Relaxed structures: PbZnSSe

In PbZnSSe, every Zn atom was replaced by Mg, Cd or Hg. Each began in the structure of PbZnSSe, and the atoms and the lattice relaxed within its symmetry.

PbCdSSe (Pmm2), held on the lattice of PbZnSSe, relaxed in PBE (VASP):
{"group": "Pmm2", "cell": {"a": 4.139, "b": 5.561, "c": 4.623}, "sites": [["Cd", "1a", 0, 0, 0.1427], ["Pb", "1d", 0.5, 0.5, 0.7464], ["S", "1c", 0.5, 0, 0.8169], ["Se", "1b", 0, 0.5, 0.2939]]}
